Relaxed structures: Sb4S3Se3

In a sheet of Sb4S3Se3, every Sb atom was replaced by As or Bi. Each began in the structure of Sb4S3Se3, and the atoms and the in-plane lattice relaxed within its symmetry.

A sheet of Sb4S3Se3, relaxed in PBE (VASP):
10
Lattice="3.9426 0 0 0 9.5936 0 0 0 17.8771" pbc="T T F"
Se 1.971 5.873 5.596
Sb 0 4.7 6.975
Se 0 0.619 7.354
Sb 1.971 8.244 8.008
S 1.971 3.176 9.068
Se 0 6.37 9.06
Sb 0 1.359 9.901
S 1.971 9.091 10.364
Sb 1.971 4.692 11.084
S 0 3.539 12.249

A sheet of As4S3Se3, relaxed in PBE (VASP):
10
Lattice="3.6904 0 0 0 9.4833 0 0 0 19.2344" pbc="T T F"
Se 1.845 6.384 6.744
As 0 5.141 7.936
Se 0 0.196 7.976
As 1.845 8.153 9.046
S 1.845 3.081 9.44
Se 0 6.318 10.071
As 0 1.359 10.281
S 1.845 9.342 11.134
As 1.845 4.167 11.455
S 0 2.972 12.478

A sheet of Bi4S3Se3, relaxed in PBE (VASP):
10
Lattice="4.1037 0 0 0 10.3119 0 0 0 20.3521" pbc="T T F"
Se 2.052 6.822 7.191
Se 0 0.079 8.335
Bi 0 5.352 8.44
Bi 2.052 8.804 9.47
S 2.052 3.502 9.901
Se 0 6.776 10.762
Bi 0 1.524 10.945
S 2.052 10.287 11.857
Bi 2.052 4.77 12.154
S 0 3.315 13.166

A sheet of As4S3Se3, held on the lattice of Sb4S3Se3, relaxed in PBE (VASP):
10
Lattice="3.9434 0 0 0 9.5943 0 0 0 17.8771" pbc="T T F"
Se 1.972 6.464 6.267
Se 0 9.474 7.267
As 0 5.196 7.353
As 1.972 8.263 8.431
S 1.972 3.154 8.619
Se 0 6.251 9.527
As 0 1.491 9.602
S 1.972 0.138 10.451
As 1.972 4.258 10.585
S 0 2.977 11.557
